Relaxed structures: YMoN3

In YMoN3, a fraction x of the Y atoms was replaced by La. Every composition used one cell of 10 atoms with 2 of these sites, and the atoms and the lattice relaxed.

YMoN3 (P21/m), relaxed in PBEsol (Quantum ESPRESSO):
{"group": "P2_1/m", "cell": {"a": 5.528, "b": 3.632, "c": 7.983, "beta": 109.8}, "sites": [["Mo", "2e", 0.1602, 0.75, 0.6746], ["N", "2e", 0.0048, 0.25, 0.6093], ["N", "2e", 0.0768, 0.75, 0.8799], ["N", "2e", 0.4996, 0.75, 0.7325], ["Y", "2e", 0.2173, 0.75, 0.1834]]}

YMoN3 (P21/m), relaxed in r2SCAN (VASP):
{"group": "P2_1/m", "cell": {"a": 5.565, "b": 3.662, "c": 8.023, "beta": 109.88}, "sites": [["Mo", "2e", 0.1606, 0.75, 0.675], ["N", "2e", 0.0061, 0.25, 0.6096], ["N", "2e", 0.0777, 0.75, 0.8792], ["N", "2e", 0.4979, 0.75, 0.7317], ["Y", "2e", 0.2184, 0.75, 0.1838]]}

LaYMo2N6 (Pm), relaxed in PBEsol (Quantum ESPRESSO):
{"group": "Pm", "cell": {"a": 5.63, "b": 3.742, "c": 7.919, "beta": 108.54}, "sites": [["La", "1b", 0.2371, 0.5, 0.1794], ["Mo", "1a", 0.852, 0, 0.3308], ["Mo", "1b", 0.1529, 0.5, 0.6704], ["N", "1a", 0.0171, 0, 0.6105], ["N", "1a", 0.5236, 0, 0.2802], ["N", "1a", 0.9271, 0, 0.1198], ["N", "1b", 0.0395, 0.5, 0.8648], ["N", "1b", 0.4865, 0.5, 0.7416], ["N", "1b", 0.9918, 0.5, 0.3911], ["Y", "1a", 0.7725, 0, 0.8114]]}

LaMoN3 (P21/m), relaxed in HSE06 (VASP):
{"group": "P2_1/m", "cell": {"a": 5.784, "b": 3.876, "c": 7.873, "beta": 108.9}, "sites": [["La", "2e", 0.2435, 0.75, 0.1899], ["Mo", "2e", 0.1426, 0.75, 0.6677], ["N", "2e", 0.0218, 0.25, 0.6095], ["N", "2e", 0.0398, 0.75, 0.8645], ["N", "2e", 0.4627, 0.75, 0.734]]}

LaMoN3 (P21/m), relaxed in PBEsol (Quantum ESPRESSO):
{"group": "P2_1/m", "cell": {"a": 5.764, "b": 3.859, "c": 7.843, "beta": 108.88}, "sites": [["La", "2e", 0.2455, 0.75, 0.1895], ["Mo", "2e", 0.1424, 0.75, 0.6681], ["N", "2e", 0.0223, 0.25, 0.6105], ["N", "2e", 0.0372, 0.75, 0.8661], ["N", "2e", 0.4672, 0.75, 0.7373]]}

LaMoN3 (P21/m), relaxed in r2SCAN (VASP):
{"group": "P2_1/m", "cell": {"a": 5.814, "b": 3.89, "c": 7.887, "beta": 109.04}, "sites": [["La", "2e", 0.245, 0.75, 0.1908], ["Mo", "2e", 0.1441, 0.75, 0.6682], ["N", "2e", 0.0244, 0.25, 0.6099], ["N", "2e", 0.0409, 0.75, 0.8655], ["N", "2e", 0.4664, 0.75, 0.7344]]}
